Crystal record: YSc2GaN4 (I4/mmm)

The starting structure is that of YSc3N4 (I4/mmm), with 1/3 of the Sc replaced by Ga in one ordered arrangement.

We optimised the atoms and lattice with plane-wave PBEsol in Quantum ESPRESSO, keeping the symmetry. For comparison we relaxed it with the machine-learned potential SevenNet-l3i5.

Computing times, on virtual CPUs of a shared server
Method | k-points | One run
PBEsol (Quantum ESPRESSO) | 7×7×7 | 2.4 min on 2 CPUs
SevenNet-l3i5 | n/a | under 1 s on 1 CPU
One run is the wall time to compute the 8-atom cell from scratch, at fixed geometry with those k-points, plus any analysis of its bands, orbitals and charges, which differs between methods.

A machine-learned potential finds that this structure, once disturbed, distorts and gains at least 10 meV per atom.

Band gap (eV): PBEsol gives 0.43
Formation energy (eV/atom): PBEsol gives −1.448, SevenNet-l3i5 gives −1.351
Volume per atom (Å³): PBEsol gives 11.67, SevenNet-l3i5 gives 12.05
Bulk modulus (GPa): SevenNet-l3i5 gives 189

In PBEsol the gap is direct; the valence edge is mainly N p; the conduction edge is mainly Sc d.

At 0 K, SevenNet-l3i5 finds it unstable, with imaginary vibration at the zone centre (down to 116i cm⁻¹).

The crystal is tetragonal (I4/mmm). Its primitive cell in POSCAR format:
YSc2GaN4
1.0
-4.4133 2.2999 -2.2999
-4.4133 -2.2999 2.2999
4.4133 2.2999 2.2999
N Sc Ga Y
4 2 1 1
Direct
0 0.5 0.5
0.2635 0.2635 0
0.5 0 0.5
0.7365 0.7365 0
0.25 0.75 0.5
0.75 0.25 0.5
0.5 0.5 0
0 0 0

Y has 6 N at 2.30 to 2.33 Å; Sc has 6 N at 2.21 to 2.30 Å; Ga has 6 N at 2.09 to 2.30 Å.